Relaxed structures: Pb5SSe2Te2

In Pb5SSe2Te2, every Pb atom was replaced by Cd or Sn. Each began in the structure of Pb5SSe2Te2, and the atoms and the lattice relaxed within its symmetry.

Sn5SSe2Te2 (R3m), relaxed in r2SCAN:
{"group": "R3m", "cell": {"a": 4.315, "c": 54.223}, "sites": [["S", "3a", 0, 0, 0.5209], ["Se", "3a", 0, 0, 0.3139], ["Se", "3a", 0, 0, 0.9159], ["Sn", "3a", 0, 0, 0.0076], ["Sn", "3a", 0, 0, 0.2119], ["Sn", "3a", 0, 0, 0.4131], ["Sn", "3a", 0, 0, 0.6098], ["Sn", "3a", 0, 0, 0.8191], ["Te", "3a", 0, 0, 0.1204], ["Te", "3a", 0, 0, 0.7145]]}

Sn5SSe2Te2 (R3m), held on the lattice of Pb5SSe2Te2, relaxed in r2SCAN:
{"group": "R3m", "cell": {"a": 4.44, "c": 54.318}, "sites": [["S", "3a", 0, 0, 0.5217], ["Se", "3a", 0, 0, 0.3148], ["Se", "3a", 0, 0, 0.9168], ["Sn", "3a", 0, 0, 0.0068], ["Sn", "3a", 0, 0, 0.211], ["Sn", "3a", 0, 0, 0.4124], ["Sn", "3a", 0, 0, 0.6091], ["Sn", "3a", 0, 0, 0.8183], ["Te", "3a", 0, 0, 0.1209], ["Te", "3a", 0, 0, 0.7152]]}

Sn5SSe2Te2 (R3m), held on the lattice of Pb5SSe2Te2, relaxed in PBEsol:
{"group": "R3m", "cell": {"a": 4.381, "c": 53.613}, "sites": [["S", "3a", 0, 0, 0.5215], ["Se", "3a", 0, 0, 0.1265], ["Se", "3a", 0, 0, 0.7285], ["Sn", "3a", 0, 0, 0.0344], ["Sn", "3a", 0, 0, 0.2223], ["Sn", "3a", 0, 0, 0.432], ["Sn", "3a", 0, 0, 0.6285], ["Sn", "3a", 0, 0, 0.83], ["Te", "3a", 0, 0, 0.3276], ["Te", "3a", 0, 0, 0.9216]]}
